Relaxed structures: In3AsSb2

In In3AsSb2, one In atom in 18 (next to 3 As, 2 In and 1 Sb) was replaced by Mg, Ga or Ge. All runs used one cell of 36 atoms, in which the atoms and the lattice relaxed.

In3AsSb2 (P1), relaxed in PBEsol:
36
Lattice="-2.1344 5.5892 8.1971 -2.1342 -5.5808 8.1912 9.8901 2.7924 -0.0066" pbc="T T T"
Sb 1.039 -0.001 1.843
In 4.837 -0.001 2.842
In 8.134 2.792 2.84
Sb -0.776 -2.785 4.704
Sb 2.52 0.008 4.703
Sb -0.776 2.8 4.707
Sb 5.817 2.8 4.702
In -0.38 0.007 5.67
In 6.214 0.007 5.665
In 2.917 2.8 5.669
In 6.214 5.592 5.668
As 0.782 -2.792 7.478
As 4.078 0.001 7.477
As 0.781 2.793 7.481
As 7.375 2.793 7.476
As 4.078 5.586 7.48
In -1.962 -2.791 8.184
In 4.631 -2.791 8.178
In 1.334 0.001 8.182
In -1.962 2.794 8.186
In 4.631 2.794 8.181
In 1.334 5.586 8.185
Sb 2.201 -2.789 10.033
Sb -1.096 0.003 10.037
Sb 5.498 0.003 10.031
Sb 2.201 2.796 10.036
Sb 5.498 5.588 10.034
In -0.594 -2.789 11.037
In 2.703 0.003 11.036
In -0.594 2.796 11.04
In 5.999 2.796 11.035
Sb 0.386 0.012 12.897
Sb 3.683 2.805 12.896
In -2.514 0.012 13.865
In 0.783 2.804 13.863
As 5.241 2.797 15.67

Mg substituting for In (next to 3 As, 2 In and 1 Sb) in In3AsSb2 (P1), 1 in 18, relaxed in PBEsol:
36
Lattice="-2.1653 5.565 8.2182 -2.1619 -5.5658 8.2197 9.918 2.7798 -0.036" pbc="T T T"
Sb 0.959 -0.01 1.766
In 4.842 -0.009 2.81
In 8.158 2.774 2.961
Sb -0.835 -2.778 4.619
Sb -0.825 2.776 4.607
Sb 5.715 2.782 4.623
Sb 2.588 0.002 4.804
In 6.213 0.006 5.67
In 2.849 2.794 5.722
In 6.27 5.552 5.71
In -0.306 -0.004 5.808
As 3.938 0.001 7.284
As 3.928 5.559 7.264
As 0.732 -2.631 7.481
As 0.727 2.635 7.51
As 7.402 2.772 7.51
In -1.985 -2.791 8.202
In 4.672 -2.788 8.243
In -1.996 2.787 8.25
In 4.642 2.771 8.186
In 1.253 5.578 8.221
Mg 1.399 -0.004 8.308
Sb -1.124 -0.001 9.945
Sb 2.156 -2.725 9.992
Sb 2.158 2.722 9.97
Sb 5.551 -0.02 10.106
Sb 5.512 5.576 10.106
In -0.608 -2.796 11.048
In 6.02 2.781 11.045
In 2.751 0.006 11.128
In -0.596 2.783 11.083
Sb 3.62 2.78 12.845
Sb 0.42 0.017 13.017
In -2.539 -0.01 13.904
In 0.761 2.786 13.973
As 5.236 2.786 15.7

Ga substituting for In (next to 3 As, 2 In and 1 Sb) in In3AsSb2 (P1), 1 in 18, relaxed in PBEsol:
36
Lattice="-2.1801 5.5284 8.2056 -2.1659 -5.5647 8.2347 9.9095 2.7614 -0.0556" pbc="T T T"
Sb 0.968 -0.01 1.757
In 4.899 -0.019 2.891
In 8.154 2.748 2.923
Sb -0.853 -2.775 4.617
Sb 5.734 2.745 4.631
Sb -0.854 2.761 4.585
Sb 2.551 -0.012 4.76
In 6.197 5.533 5.589
In 2.882 2.758 5.743
In -0.305 -0.009 5.796
In 6.223 0.001 5.751
As 3.928 5.527 7.249
As 3.813 -0.025 7.281
As 0.766 -2.596 7.525
As 0.752 2.546 7.535
As 7.384 2.751 7.467
In 4.652 -2.789 8.244
In 4.633 2.739 8.224
In -2.006 2.757 8.197
In 1.263 5.524 8.216
In -1.976 -2.805 8.255
Ga 1.308 -0.032 8.286
Sb -1.112 -0.033 9.932
Sb 2.15 -2.841 10.004
Sb 2.136 2.77 9.986
Sb 5.497 -0.041 10.091
Sb 5.503 5.508 10.063
In 2.642 -0.029 10.943
In -0.606 -2.797 11.088
In -0.638 2.744 11.063
In 6.028 2.741 11.084
Sb 3.609 2.765 12.85
Sb 0.427 -0.032 12.978
In -2.512 -0.02 13.931
In 0.74 2.746 13.942
As 5.196 2.709 15.662

Ge substituting for In (next to 3 As, 2 In and 1 Sb) in In3AsSb2 (P1), 1 in 18, relaxed in PBEsol:
36
Lattice="-2.1941 5.4585 8.2157 -2.1671 -5.5506 8.2874 9.9521 2.7294 -0.0636" pbc="T T T"
Sb 0.956 -0.025 1.728
In 4.941 -0.023 2.937
In 8.219 2.711 2.952
Sb -0.875 -2.76 4.634
Sb -0.88 2.725 4.566
Sb 5.75 2.711 4.59
Sb 2.536 -0.036 4.733
In 6.257 5.468 5.641
In -0.279 -0.014 5.848
In 6.268 -0.011 5.79
In 2.949 2.714 5.797
As 3.918 5.448 7.204
As 3.845 -0.053 7.263
As 7.388 2.69 7.436
As 0.744 -2.616 7.521
As 0.747 2.506 7.525
In -1.981 -2.826 8.327
In 4.688 -2.811 8.333
In -2.001 2.702 8.269
In 4.672 2.69 8.295
In 1.284 5.445 8.262
Ge 1.32 -0.061 8.363
Sb -1.156 -0.076 9.937
Sb 2.141 -2.869 10.008
Sb 2.134 2.718 9.992
Sb 5.503 -0.092 10.08
Sb 5.51 5.414 10.052
In 2.678 -0.069 11.032
In -0.618 2.686 11.148
In -0.582 -2.814 11.188
In 6.066 2.667 11.163
Sb 3.613 2.683 12.86
Sb 0.39 -0.084 12.979
In -2.498 -0.06 14.02
In 0.785 2.675 14.03
As 5.191 2.614 15.659
